Relaxed structures: Mg26MnSe27

A second Mn atom was put on Mg sites at different distances from the first, in Mn-doped MgSe. All runs used one cell of 54 atoms, in which the atoms and the lattice relaxed.

Mg26MnSe27 (F-43m), spin-polarized, relaxed in HSE06:
{"group": "F-43m", "cell": {"a": 17.858}, "sites": [["Mg", "16e", "1/6", "1/6", "2/3"], ["Mg", "16e", 0.1667, 0.1667, 0.3333], ["Mg", "24f", 0, 0, 0.3334], ["Mg", "48h", 0.0001, 0.1666, 0.8334], ["Mn", "4a", 0, 0, 0], ["Se", "4d", 0.25, 0.25, 0.75], ["Se", "16e", 0.0831, 0.0831, 0.0831], ["Se", "16e", 0.0833, 0.0833, 0.4167], ["Se", "24g", 0.0833, 0.25, 0.25], ["Se", "48h", 0.0833, 0.0833, 0.75]]}

Mg26MnSe27 (F-43m), spin-polarized, relaxed in PBEsol:
{"group": "F-43m", "cell": {"a": 17.793}, "sites": [["Mg", "16e", 0.1667, 0.1667, 0.6667], ["Mg", "16e", 0.1667, 0.1667, 0.3333], ["Mg", "24f", 0, 0, 0.3334], ["Mg", "48h", 0, 0.1662, 0.8338], ["Mn", "4a", 0, 0, 0], ["Se", "4d", 0.25, 0.25, 0.75], ["Se", "16e", 0.0814, 0.0814, 0.0814], ["Se", "16e", 0.0834, 0.0834, 0.4166], ["Se", "24g", 0.0831, 0.25, 0.25], ["Se", "48h", 0.0833, 0.0833, 0.75]]}

Mg26MnSe27 (F-43m), spin-polarized, relaxed in r2SCAN:
{"group": "F-43m", "cell": {"a": 17.834}, "sites": [["Mg", "16e", 0.1667, 0.1667, 0.6667], ["Mg", "16e", 0.1667, 0.1667, 0.3333], ["Mg", "24f", 0, 0, 0.3334], ["Mg", "48h", 0.0001, 0.1665, 0.8335], ["Mn", "4a", 0, 0, 0], ["Se", "4d", 0.25, 0.25, 0.75], ["Se", "16e", 0.0826, 0.0826, 0.0826], ["Se", "16e", 0.0833, 0.0833, 0.4167], ["Se", "24g", 0.0832, 0.25, 0.25], ["Se", "48h", 0.0833, 0.0833, 0.75]]}

Mg25Mn2Se27 (Imm2), close pair, spin-polarized, relaxed in HSE06:
{"group": "Imm2", "cell": {"a": 12.625, "b": 12.628, "c": 17.854}, "sites": [["Mg", "2a", 0, 0, 0.0002], ["Mg", "2a", 0, 0, 0.3334], ["Mg", "2a", 0, 0, 0.6666], ["Mg", "4c", 0.1663, 0.5, 0.1665], ["Mg", "4c", 0.1666, 0.5, 0.5], ["Mg", "4c", 0.1666, 0.5, 0.8335], ["Mg", "4d", 0, 0.3333, 0.6667], ["Mg", "4d", 0, 0.3333, 0.3333], ["Mg", "8e", 0.1665, 0.1666, 0.1666], ["Mg", "8e", 0.1667, 0.1668, 0.8333], ["Mg", "8e", 0.1668, 0.1667, 0.4999], ["Mn", "4d", 0, 0.3331, 0.0001], ["Se", "2b", 0, 0.5, 0.25], ["Se", "2b", 0, 0.5, 0.5834], ["Se", "2b", 0, 0.5, 0.9172], ["Se", "4c", 0.1667, 0, 0.4167], ["Se", "4c", 0.1667, 0, 0.0833], ["Se", "4c", 0.1668, 0, 0.7499], ["Se", "4d", 0, 0.1667, 0.2501], ["Se", "4d", 0, 0.1667, 0.5833], ["Se", "4d", 0, 0.167, 0.9169], ["Se", "8e", 0.1662, 0.3332, 0.0831], ["Se", "8e", 0.1667, 0.3334, 0.4167], ["Se", "8e", 0.1667, 0.3334, 0.75]]}

Mg25Mn2Se27 (Imm2), close pair, spin-polarized, relaxed in PBEsol:
{"group": "Imm2", "cell": {"a": 12.567, "b": 12.575, "c": 17.77}, "sites": [["Mg", "2b", 0, 0.5, 0], ["Mg", "2b", 0, 0.5, 0.3334], ["Mg", "2b", 0, 0.5, 0.6667], ["Mg", "4c", 0.1655, 0, 0.1656], ["Mg", "4c", 0.1655, 0, 0.8344], ["Mg", "4c", 0.1666, 0, 0.5], ["Mg", "4d", 0, 0.1667, 0.3334], ["Mg", "4d", 0, 0.1668, 0.6667], ["Mg", "8e", 0.1662, 0.3329, 0.8337], ["Mg", "8e", 0.1662, 0.333, 0.1663], ["Mg", "8e", 0.1676, 0.3332, 0.4999], ["Mn", "4d", 0, 0.1664, 0], ["Se", "2a", 0, 0, 0.25], ["Se", "2a", 0, 0, 0.5834], ["Se", "2a", 0, 0, 0.9205], ["Se", "4c", 0.1667, 0.5, 0.0833], ["Se", "4c", 0.1668, 0.5, 0.4168], ["Se", "4c", 0.1672, 0.5, 0.7498], ["Se", "4d", 0, 0.33, 0.9186], ["Se", "4d", 0, 0.3333, 0.2501], ["Se", "4d", 0, 0.3333, 0.5831], ["Se", "8e", 0.1629, 0.1668, 0.0814], ["Se", "8e", 0.1668, 0.1666, 0.4167], ["Se", "8e", 0.1668, 0.1664, 0.7501]]}

Mg25Mn2Se27 (Imm2), close pair, spin-polarized, relaxed in r2SCAN:
{"group": "Imm2", "cell": {"a": 12.605, "b": 12.609, "c": 17.824}, "sites": [["Mg", "2a", 0, 0, 0.0002], ["Mg", "2a", 0, 0, 0.3334], ["Mg", "2a", 0, 0, 0.6667], ["Mg", "4c", 0.166, 0.5, 0.1662], ["Mg", "4c", 0.1664, 0.5, 0.8337], ["Mg", "4c", 0.1666, 0.5, 0.5], ["Mg", "4d", 0, 0.3333, 0.6667], ["Mg", "4d", 0, 0.3333, 0.3334], ["Mg", "8e", 0.1664, 0.1667, 0.1665], ["Mg", "8e", 0.1666, 0.1669, 0.8334], ["Mg", "8e", 0.167, 0.1667, 0.4999], ["Mn", "4d", 0, 0.3333, 0.0001], ["Se", "2b", 0, 0.5, 0.2501], ["Se", "2b", 0, 0.5, 0.5834], ["Se", "2b", 0, 0.5, 0.9181], ["Se", "4c", 0.1667, 0, 0.4167], ["Se", "4c", 0.1668, 0, 0.0833], ["Se", "4c", 0.1669, 0, 0.7499], ["Se", "4d", 0, 0.1667, 0.5832], ["Se", "4d", 0, 0.1667, 0.2501], ["Se", "4d", 0, 0.1678, 0.9174], ["Se", "8e", 0.1653, 0.3332, 0.0827], ["Se", "8e", 0.1667, 0.3334, 0.4167], ["Se", "8e", 0.1667, 0.3334, 0.75]]}

Mg25Mn2Se27 (I-4m2), middle pair, spin-polarized, relaxed in HSE06:
{"group": "I-4m2", "cell": {"a": 12.626, "c": 17.856}, "sites": [["Mg", "2b", 0, 0, 0.5], ["Mg", "8g", 0.1665, 0.1665, 0], ["Mg", "8i", 0, 0.3332, 0.1668], ["Mg", "8i", 0, 0.3332, 0.8334], ["Mg", "8i", 0, 0.3334, 0.5], ["Mg", "16j", 0.1665, 0.1667, 0.3333], ["Mn", "4e", 0, 0, 0.1667], ["Se", "2d", 0, 0.5, 0.75], ["Se", "4f", 0, 0.5, 0.0834], ["Se", "8h", 0.1667, 0.3333, 0.25], ["Se", "8i", 0, 0.1662, 0.0836], ["Se", "8i", 0, 0.1662, 0.7502], ["Se", "8i", 0, 0.1667, 0.4167], ["Se", "16j", 0.1667, 0.3333, 0.5833]]}

Mg25Mn2Se27 (I-4m2), middle pair, spin-polarized, relaxed in PBEsol:
{"group": "I-4m2", "cell": {"a": 12.568, "c": 17.774}, "sites": [["Mg", "2b", 0, 0, 0.5], ["Mg", "8g", 0.1657, 0.1657, 0], ["Mg", "8i", 0, 0.3324, 0.1667], ["Mg", "8i", 0, 0.3325, 0.8334], ["Mg", "8i", 0, 0.3334, 0.5001], ["Mg", "16j", 0.1661, 0.1662, 0.3328], ["Mn", "4e", 0, 0, 0.1667], ["Se", "2d", 0, 0.5, 0.75], ["Se", "4f", 0, 0.5, 0.0836], ["Se", "8h", 0.1668, 0.3332, 0.25], ["Se", "8i", 0, 0.1628, 0.0852], ["Se", "8i", 0, 0.163, 0.7519], ["Se", "8i", 0, 0.1666, 0.4167], ["Se", "16j", 0.1669, 0.333, 0.5834]]}

Mg25Mn2Se27 (I-4m2), middle pair, spin-polarized, relaxed in r2SCAN:
{"group": "I-4m2", "cell": {"a": 12.605, "c": 17.827}, "sites": [["Mg", "2b", 0, 0, 0.5], ["Mg", "8g", 0.1663, 0.1663, 0], ["Mg", "8i", 0, 0.333, 0.1668], ["Mg", "8i", 0, 0.333, 0.8335], ["Mg", "8i", 0, 0.3334, 0.5], ["Mg", "16j", 0.1663, 0.1666, 0.3332], ["Mn", "4e", 0, 0, 0.1667], ["Se", "2d", 0, 0.5, 0.75], ["Se", "4f", 0, 0.5, 0.0834], ["Se", "8h", 0.1667, 0.3333, 0.25], ["Se", "8i", 0, 0.1653, 0.084], ["Se", "8i", 0, 0.1653, 0.7507], ["Se", "8i", 0, 0.1667, 0.4167], ["Se", "16j", 0.1668, 0.3332, 0.5833]]}

Mg25Mn2Se27 (R3m), far pair, spin-polarized, relaxed in HSE06:
{"group": "R3m", "cell": {"a": 12.626, "c": 30.926}, "sites": [["Mg", "3a", 0, 0, 0.6667], ["Mg", "9b", 0.1111, 0.5555, 0.889], ["Mg", "9b", 0.1111, 0.2222, 0.5555], ["Mg", "9b", 0.1111, 0.2222, 0.889], ["Mg", "9b", 0.222, 0.111, 0.4444], ["Mg", "9b", 0.222, 0.111, 0.1111], ["Mg", "9b", 0.2222, 0.1111, 0.7778], ["Mg", "18c", 0.0002, 0.3335, 0.9999], ["Mn", "3a", 0, 0, 0], ["Mn", "3a", 0, 0, 0.3333], ["Se", "3a", 0, 0, 0.2502], ["Se", "3a", 0, 0, 0.5833], ["Se", "3a", 0, 0, 0.9169], ["Se", "9b", 0.111, 0.5555, 0.8056], ["Se", "9b", 0.111, 0.5555, 0.4722], ["Se", "9b", 0.1111, 0.5555, 0.1389], ["Se", "9b", 0.2215, 0.1108, 0.361], ["Se", "9b", 0.2216, 0.1108, 0.0277], ["Se", "9b", 0.2222, 0.4444, 0.3611], ["Se", "18c", 0, 0.3334, 0.25]]}

Mg25Mn2Se27 (R3m), far pair, spin-polarized, relaxed in PBEsol:
{"group": "R3m", "cell": {"a": 12.568, "c": 30.784}, "sites": [["Mg", "3a", 0, 0, 0.6667], ["Mg", "9b", 0.1108, 0.2215, 0.8892], ["Mg", "9b", 0.1108, 0.2216, 0.2226], ["Mg", "9b", 0.1111, 0.2222, 0.5555], ["Mg", "9b", 0.2214, 0.1107, 0.1108], ["Mg", "9b", 0.2215, 0.1107, 0.4441], ["Mg", "9b", 0.222, 0.111, 0.7778], ["Mg", "18c", 0.001, 0.3334, 0], ["Mn", "3a", 0, 0, 0.0001], ["Mn", "3a", 0, 0, 0.3333], ["Se", "3a", 0, 0, 0.2519], ["Se", "3a", 0, 0, 0.5834], ["Se", "3a", 0, 0, 0.9186], ["Se", "9b", 0.1107, 0.5554, 0.8056], ["Se", "9b", 0.1107, 0.5554, 0.4723], ["Se", "9b", 0.111, 0.5555, 0.1388], ["Se", "9b", 0.2173, 0.1086, 0.3605], ["Se", "9b", 0.2176, 0.1088, 0.0271], ["Se", "9b", 0.222, 0.4441, 0.3611], ["Se", "18c", 0.0001, 0.3334, 0.5833]]}

Mg25Mn2Se27 (R3m), far pair, spin-polarized, relaxed in r2SCAN:
{"group": "R3m", "cell": {"a": 12.605, "c": 30.876}, "sites": [["Mg", "3a", 0, 0, 0.6667], ["Mg", "9b", 0.111, 0.2221, 0.889], ["Mg", "9b", 0.1111, 0.2221, 0.2224], ["Mg", "9b", 0.1111, 0.2222, 0.5555], ["Mg", "9b", 0.2218, 0.1109, 0.111], ["Mg", "9b", 0.2218, 0.1109, 0.4444], ["Mg", "9b", 0.2221, 0.1111, 0.7778], ["Mg", "18c", 0.0004, 0.3335, 0.9999], ["Mn", "3a", 0, 0, 0], ["Mn", "3a", 0, 0, 0.3333], ["Se", "3a", 0, 0, 0.2507], ["Se", "3a", 0, 0, 0.5833], ["Se", "3a", 0, 0, 0.9174], ["Se", "9b", 0.1109, 0.5555, 0.8056], ["Se", "9b", 0.1109, 0.5555, 0.4723], ["Se", "9b", 0.111, 0.5555, 0.1389], ["Se", "9b", 0.2204, 0.1102, 0.3609], ["Se", "9b", 0.2206, 0.1103, 0.0275], ["Se", "9b", 0.2222, 0.4443, 0.3611], ["Se", "18c", 0.0001, 0.3333, 0.5833]]}
